Relaxed structures: BaIrO3

In BaIrO3, one Ba atom in 6 (10-fold site) was replaced by K or La. All runs used one cell of 30 atoms, in which the atoms and the lattice relaxed.

BaIrO3 (C2/c), relaxed in r2SCAN:
{"group": "C2/c", "cell": {"a": 5.742, "b": 9.917, "c": 14.395, "beta": 91.67}, "sites": [["Ba", "4e", 0, 0.0033, 0.25], ["Ba", "8f", 0.0098, 0.3326, 0.5918], ["Ir", "4a", 0, 0, 0], ["Ir", "8f", 0.0102, 0.3327, 0.1546], ["O", "4e", 0, 0.4805, 0.25], ["O", "8f", 0.0267, 0.1634, 0.0772], ["O", "8f", 0.197, 0.0881, 0.9034], ["O", "8f", 0.2036, 0.4284, 0.4401], ["O", "8f", 0.2244, 0.2584, 0.257]]}

BaIrO3 (C2/c), relaxed in r2SCAN+rVV10:
{"group": "C2/c", "cell": {"a": 5.713, "b": 9.88, "c": 14.342, "beta": 91.57}, "sites": [["Ba", "4e", 0, 0.0034, 0.25], ["Ba", "8f", 0.0101, 0.3326, 0.5924], ["Ir", "4a", 0, 0, 0], ["Ir", "8f", 0.0099, 0.3329, 0.1546], ["O", "4e", 0, 0.4817, 0.25], ["O", "8f", 0.0257, 0.1639, 0.077], ["O", "8f", 0.1968, 0.0883, 0.9034], ["O", "8f", 0.2029, 0.4293, 0.4399], ["O", "8f", 0.2262, 0.2579, 0.2566]]}

K substituting for Ba (10-fold site) in BaIrO3 (C2/c), 1 in 6, relaxed in r2SCAN:
30
Lattice="-5.7277 0 0.0077 -2.8638 4.9405 0.0039 0.3488 0 -14.3152" pbc="T T T"
O -3.709 0.715 -13.467
O -2.372 3.318 -13.232
Ba -5.354 3.278 -13
O -0.822 0.831 -12.932
Ir -2.507 1.645 -12.109
O -3.885 2.38 -10.828
O -2.602 0.184 -10.733
Ba -2.602 4.893 -10.733
O -1.32 2.38 -10.637
Ir -2.697 1.645 -9.356
O -4.383 0.831 -8.533
Ba -5.578 3.278 -8.457
O -2.832 3.318 -8.233
O -1.495 0.715 -7.999
Ir 0.172 0.001 -7.128
O -6.751 4.217 -6.275
O -5.405 1.669 -6.107
O -3.869 4.1 -5.753
Ba -2.658 1.656 -5.74
Ir -5.54 3.288 -4.934
O -6.9 2.56 -3.665
K -5.64 0.042 -3.571
O -5.64 4.729 -3.571
O -4.381 2.56 -3.477
Ir -5.741 3.288 -2.208
Ba -2.895 1.656 -1.409
O -7.412 4.1 -1.389
O -5.876 1.669 -1.035
O -4.529 4.217 -0.868
Ir -5.725 0.001 -0.021

K substituting for Ba (10-fold site) in BaIrO3 (C2/c), 1 in 6, relaxed in PBEsol:
30
Lattice="-5.6821 0 0.025 -2.841 4.9003 0.0125 0.3894 0 -14.262" pbc="T T T"
O -3.59 0.698 -13.446
O -2.272 3.283 -13.173
Ba -5.261 3.244 -12.928
O -0.745 0.823 -12.849
Ir -2.443 1.621 -12.061
O -3.827 2.352 -10.791
O -2.549 0.167 -10.684
Ba -2.549 4.827 -10.684
O -1.271 2.352 -10.577
Ir -2.655 1.621 -9.307
O -4.353 0.823 -8.519
Ba -5.519 3.244 -8.415
O -2.826 3.283 -8.195
O -1.508 0.698 -7.922
Ir 0.186 0.001 -7.105
O -6.65 4.198 -6.262
O -5.313 1.676 -6.096
Ba -2.617 1.648 -5.698
O -3.793 4.07 -5.689
Ir -5.479 3.268 -4.906
O -6.84 2.541 -3.638
K -5.585 0.059 -3.54
O -5.585 4.704 -3.54
O -4.33 2.541 -3.443
Ir -5.69 3.268 -2.175
Ba -2.87 1.648 -1.408
O -7.377 4.07 -1.392
O -5.857 1.676 -0.985
O -4.52 4.198 -0.819
Ir -5.673 0.001 -0.001

K substituting for Ba (10-fold site) in BaIrO3 (C2/c), 1 in 6, relaxed in r2SCAN+rVV10:
30
Lattice="-5.7029 0 0.0038 -2.8514 4.9201 0.0019 0.3374 0 -14.2634" pbc="T T T"
O -3.701 0.705 -13.42
O -2.376 3.299 -13.19
O -0.828 0.826 -12.883
Ba -5.339 3.262 -12.947
Ir -2.507 1.636 -12.067
O -3.886 2.374 -10.786
O -2.598 0.17 -10.696
Ba -2.598 4.87 -10.696
O -1.311 2.374 -10.605
Ir -2.689 1.636 -9.324
O -4.369 0.826 -8.509
Ba -5.56 3.262 -8.44
O -2.821 3.299 -8.201
O -1.496 0.705 -7.971
Ir -5.535 0.001 -7.098
O -6.72 4.206 -6.257
O -5.387 1.665 -6.09
Ba -2.648 1.652 -5.717
O -3.852 4.087 -5.727
Ir -5.519 3.277 -4.92
O -6.883 2.545 -3.654
K -5.619 0.048 -3.562
O -5.619 4.723 -3.562
O -4.354 2.545 -3.47
Ir -5.718 3.277 -2.204
Ba -2.886 1.652 -1.411
O -7.385 4.087 -1.397
O -5.85 1.665 -1.035
O -4.517 4.206 -0.867
Ir 0.001 0.001 -0.03

La substituting for Ba (10-fold site) in BaIrO3 (C2/c), 1 in 6, relaxed in r2SCAN:
30
Lattice="-5.7116 0 0.0739 -2.8558 4.947 0.037 0.5134 0 -14.3842" pbc="T T T"
O -3.619 0.811 -13.545
O -2.198 3.399 -13.119
O -0.696 0.918 -13.038
Ba -5.228 3.312 -12.91
Ir -2.387 1.643 -12.14
O -2.471 0.16 -10.751
O -3.745 2.358 -10.834
Ba -2.471 4.923 -10.751
O -1.196 2.358 -10.668
Ir -2.554 1.643 -9.363
O -4.245 0.918 -8.465
Ba -5.425 3.312 -8.518
O -2.744 3.399 -8.383
O -1.322 0.811 -7.958
Ir -8.237 4.936 -7.044
O -6.569 4.114 -6.34
Ba -2.558 1.652 -5.855
O -5.216 1.428 -5.684
O -3.652 4.105 -5.623
Ir -5.414 3.308 -4.894
O -6.864 2.582 -3.686
La -5.583 0.103 -3.522
O -5.583 4.835 -3.522
O -4.302 2.582 -3.358
Ir -5.753 3.308 -2.15
O -5.95 1.428 -1.361
O -7.514 4.105 -1.421
Ba -2.897 1.652 -1.263
O -4.598 4.114 -0.704
Ir -2.929 4.936 -0.001

La substituting for Ba (10-fold site) in BaIrO3 (C2/c), 1 in 6, relaxed in PBEsol:
30
Lattice="-5.6638 0 0.0773 -2.8319 4.8846 0.0386 0.5177 0 -14.3727" pbc="T T T"
O -3.587 0.886 -13.585
O -0.673 0.908 -13.025
O -2.117 3.4 -13.035
Ba -5.166 3.269 -12.864
Ir -2.358 1.609 -12.139
O -3.707 2.305 -10.831
O -2.444 0.129 -10.741
O -1.18 2.305 -10.651
Ba -2.444 4.852 -10.741
Ir -2.53 1.609 -9.343
O -4.214 0.908 -8.457
Ba -5.385 3.269 -8.54
O -2.77 3.4 -8.447
O -1.3 0.886 -7.897
Ir -8.167 4.872 -7.033
O -6.525 3.968 -6.38
Ba -2.531 1.625 -5.821
O -5.134 1.391 -5.633
O -3.61 4.043 -5.623
Ir -5.365 3.28 -4.893
O -6.815 2.584 -3.685
La -5.534 0.089 -3.516
O -5.534 4.805 -3.516
O -4.254 2.584 -3.347
Ir -5.704 3.28 -2.139
O -5.935 1.391 -1.399
O -7.458 4.043 -1.408
Ba -2.874 1.625 -1.288
O -4.543 3.968 -0.652
Ir -2.902 4.872 0.001

La substituting for Ba (10-fold site) in BaIrO3 (C2/c), 1 in 6, relaxed in r2SCAN+rVV10:
30
Lattice="-5.6817 0 0.0694 -2.8409 4.9271 0.0347 0.4999 0 -14.346" pbc="T T T"
O -3.605 0.805 -13.509
O -2.203 3.386 -13.085
O -0.7 0.921 -13.004
Ba -5.207 3.3 -12.877
Ir -2.385 1.638 -12.108
O -3.744 2.356 -10.804
O -2.466 0.151 -10.725
Ba -2.466 4.906 -10.725
O -1.188 2.356 -10.645
Ir -2.547 1.638 -9.342
Ba -5.406 3.3 -8.503
O -4.231 0.921 -8.445
O -2.729 3.386 -8.365
O -1.327 0.805 -7.94
Ir -8.203 4.917 -7.033
O -6.536 4.107 -6.328
Ba -2.55 1.641 -5.835
O -5.207 1.421 -5.672
O -3.638 4.079 -5.618
Ir -5.393 3.293 -4.885
O -6.847 2.573 -3.676
La -5.557 0.081 -3.517
O -5.557 4.824 -3.517
O -4.267 2.573 -3.359
Ir -5.72 3.293 -2.149
O -5.907 1.421 -1.362
O -7.476 4.079 -1.416
Ba -2.882 1.641 -1.268
O -4.577 4.107 -0.706
Ir -2.911 4.917 -0.001
